Computed properties of TaW2Mo13 (P4/mmm)

TaW2Mo13 was derived from Nb3Mo13 (Pm-3m) by replacing 33.3% of the Nb by Ta in an ordered pattern, then replacing Nb by W.

Method
The geometry is from r2SCAN (our DFT code, 500 eV cutoff) under symmetry constraints. Values from the hybrid HSE06 (our DFT code), PBEsol (our DFT code) and the machine-learned potential PET-MAD-S 1.6 follow a separate relaxation.

Computing times, on virtual CPUs of a shared Intel Xeon server
Method | k-points | One run
r2SCAN (our DFT code) | 5×5×5 | 2.1 min on 1 CPU
r2SCAN (VASP) | 5×5×5 | not given
PBEsol (our DFT code) | 5×5×5 | 1.8 min on 1 CPU
OFR2 (VASP) | 5×5×5 | not given
r2SCAN+SOC (our DFT code) | 5×5×5 | 2.9 min on 2 CPUs
HSE06 (our DFT code) | 5×5×5 | 1.7 min on 8 CPUs
PET-MAD-S 1.6 | n/a | under 1 s on 1 CPU
One run is the wall time to compute the 16-atom cell from scratch, at fixed geometry with those k-points, plus any analysis of its bands, orbitals and charges, which differs between methods.

HSE06 tends to make a metal's bands too wide and its moments too large, so a GGA is often nearer to measurement. The density of states is a broadened average over interpolated bands, and can be 20% or more from the value at the Fermi level itself.

Structure
The crystal is tetragonal (P4/mmm). Its primitive cell in extended XYZ format, in Å:
16
Lattice="6.3205 0 0 0 6.3209 0 0 0 6.3209" pbc="T T T"
Ta 0 3.16 3.16
W 3.16 0 3.16
W 3.16 3.16 0
Mo 0 0 0
Mo 3.16 3.16 3.16
Mo 3.16 0 0
Mo 0 3.16 0
Mo 0 0 3.16
Mo 1.587 1.571 1.571
Mo 4.734 4.75 4.75
Mo 4.734 1.571 1.571
Mo 1.587 4.75 4.75
Mo 4.734 4.75 1.571
Mo 1.587 1.571 4.75
Mo 1.587 4.75 1.571
Mo 4.734 1.571 4.75

Stability
At 0 K, PBEsol finds no imaginary vibration at the zone centre.

Properties
Property | r2SCAN | HSE06 | PBEsol | PET-MAD-S 1.6
Formation energy (eV/atom) | −0.038 | −0.037 | −0.040 | −0.029
Volume per atom (Å³) | 15.78 | 15.59 | 15.48 | 15.93
Bulk modulus (GPa) | n/a | n/a | 283 | 184
Density of states within 0.4 eV of E_F (states/eV per atom) | 0.54 | 0.42 | 0.58 | n/a
Shear modulus (GPa) | n/a | n/a | 129 | 99
Debye temperature from elasticity (K) | n/a | n/a | 437 | 383
Highest phonon at Γ (cm⁻¹) | n/a | n/a | 271 | 228

It has no band gap in r2SCAN, and the states at the Fermi level are mainly Mo d. It has none in HSE06 either.